Computed properties of Y4ZrNbZn6 (C2/m)

Y4ZrNbZn6 was derived from Y2ZrZn3 (P-3m1) by replacing 50% of the Zr by Hf in an ordered pattern, then replacing Hf by Nb.

The DFT code relaxed the cell in r2SCAN, with the DFT code's soft PAW datasets, plane waves to 500 eV, Gaussian smearing of 0.1 eV. A copy was also relaxed with the hybrid HSE06, PBEsol and the machine-learned potential SevenNet-l3i5.

Computing times, on virtual CPUs of a shared AMD EPYC server
Method | k-points | One run
r2SCAN | 7×7×7 | 1.9 min on 2 CPUs
PBEsol | 7×7×7 | 2.6 min on 1 CPU
r2SCAN (second run) | 7×7×7 | 74 s on 2 CPUs
HSE06 | 7×7×7 | 92 s on 16 CPUs
SevenNet-l3i5 | n/a | 1 s on 1 CPU
PBEsol+DMFT (w2dynamics) | 8×8×8 | not given
One run is the wall time to compute the 12-atom cell from scratch, at fixed geometry with those k-points, plus any analysis of its bands, orbitals and charges, which differs between methods. DMFT's k-points and times are for primitive cells, which can have fewer atoms, and one run covers its bands and all the iterations of its loop.

HSE06 tends to make a metal's bands too wide and its moments too large, so a GGA is often nearer to measurement. The density of states is a broadened average over interpolated bands, and can be 20% or more from the value at the Fermi level itself.

data_Y4ZrNbZn6
_symmetry_space_group_name_H-M 'C2/m'
_symmetry_Int_Tables_number 12
_cell_length_a 14.617
_cell_length_b 4.878
_cell_length_c 8.395
_cell_angle_alpha 90
_cell_angle_beta 124.74
_cell_angle_gamma 90
loop_
_atom_site_label
_atom_site_fract_x
_atom_site_fract_y
_atom_site_fract_z
Zn1 0.2512 0 0.2549
Zn2 0.0836 0 0.4141
Zn3 0.4211 0 0.0851
Y1 0.6607 0 0.3212
Y2 0.1592 0 0.8332
Nb1 0 0 0
Zr1 0 0.5 0.5

Property | r2SCAN | HSE06 | PBEsol | SevenNet-l3i5
Formation energy (eV/atom) | −0.233 | −0.215 | −0.204 | −0.256
Volume per atom (Å³) | 20.50 | 20.79 | 19.79 | 20.83
Bulk modulus (GPa) | n/a | n/a | n/a | 78
Density of states within 0.4 eV of E_F (states/eV per atom) | 0.78 | 0.58 | 0.86 | n/a
Highest phonon at Γ (cm⁻¹) | 195 | n/a | 195 | 185

It has no band gap in r2SCAN. It has none in HSE06 either. Dynamical mean-field theory (PBEsol+DMFT in w2dynamics; U = 3 eV and J = 0.48 eV on Nb d) describes the paramagnet at 600 K. Such results depend on U and J. The paramagnet is a Fermi liquid. It has a mass enhancement of 1.1 and no large unscreened d moment.

At 0 K, r2SCAN finds no imaginary vibration at the zone centre.